Relaxed structures: Au4AgSn

Films of Au4AgSn were cut with (010) or (100) faces. Each has the bulk's composition, and bare surfaces. Indices refer to the conventional cell of the ordered crystal (C2/m). The in-plane lattice was held at the bulk's, and all atoms relaxed.

The (010) surface of Au4AgSn (C2/m), 13.2 Å film, relaxed in r2SCAN:
18
Lattice="5.0706 0.0632 0 -1.4539 4.8676 0 0 0 24.7984" pbc="T T F"
Au 0 0 6.597
Au 1.808 2.465 6.574
Sn 2.535 0.032 7.722
Ag -0.727 2.434 7.935
Au 0 0 9.516
Au 1.808 2.465 9.475
Au 2.535 0.032 10.875
Au -0.727 2.434 10.904
Ag 0 0 12.399
Sn 1.808 2.465 12.399
Au 2.535 0.032 13.924
Au -0.727 2.434 13.894
Au 0 0 15.282
Au 1.808 2.465 15.323
Ag -0.727 2.434 16.863
Sn 2.535 0.032 17.076
Au 0 0 18.202
Au 1.808 2.465 18.224

The (010) surface of Au4AgSn (C2/m), 13.2 Å film, relaxed in PBEsol:
18
Lattice="5.0358 -0.0005 0 -1.5044 4.8127 0 0 0 24.7984" pbc="T T F"
Au 0 0 6.648
Au 1.766 2.406 6.615
Sn 2.518 0 7.805
Ag -0.752 2.406 7.961
Au 0 0 9.542
Au 1.766 2.406 9.487
Au 2.518 0 10.894
Au -0.752 2.406 10.909
Ag 0 0 12.399
Sn 1.766 2.406 12.399
Au 2.518 0 13.905
Au -0.752 2.406 13.889
Au 0 0 15.256
Au 1.766 2.406 15.312
Ag -0.752 2.406 16.837
Sn 2.518 0 16.994
Au 0 0 18.15
Au 1.766 2.406 18.184

The (100) surface of Au4AgSn (C2/m), 9.6 Å film, relaxed in r2SCAN:
24
Lattice="8.9092 0 0 0 5.0706 0 0 0 20.2186" pbc="T T F"
Sn 0 1.393 6.379
Au 3 1.471 6.378
Au 5.909 1.471 6.378
Ag 4.455 4.002 6.375
Au 1.515 3.97 6.453
Au 7.395 3.97 6.453
Sn 4.455 0.967 8.798
Au 1.432 0.955 8.917
Au 7.477 0.955 8.917
Ag 0 3.48 8.88
Au 2.974 3.497 8.917
Au 5.935 3.497 8.917
Au 3.023 0.33 11.302
Au 5.886 0.33 11.302
Au 1.481 2.859 11.301
Ag 4.455 2.875 11.338
Au 7.428 2.859 11.301
Sn 0 0.318 11.421
Ag 0 2.354 13.843
Au 2.94 2.386 13.766
Au 5.969 2.386 13.766
Au 1.454 4.884 13.841
Au 7.455 4.884 13.841
Sn 4.455 4.962 13.84

The (100) surface of Au4AgSn (C2/m), 9.6 Å film, relaxed in PBEsol:
24
Lattice="8.8275 0 0 0 5.0358 0 0 0 20.2186" pbc="T T F"
Sn 0 1.638 6.388
Au 2.976 1.703 6.478
Au 5.852 1.703 6.478
Ag 4.414 4.203 6.474
Au 1.493 4.191 6.557
Au 7.335 4.191 6.557
Au 1.425 0.998 8.914
Sn 4.414 0.992 8.863
Au 7.402 0.998 8.914
Ag 0 3.497 8.917
Au 2.935 3.512 8.935
Au 5.892 3.512 8.935
Au 2.989 0.278 11.305
Au 5.839 0.278 11.305
Au 1.479 2.8 11.284
Ag 4.414 2.815 11.302
Au 7.349 2.8 11.284
Sn 0 0.284 11.356
Ag 0 2.109 13.744
Au 2.921 2.121 13.661
Au 5.906 2.121 13.661
Au 1.438 4.608 13.741
Au 7.389 4.608 13.741
Sn 4.414 4.673 13.83
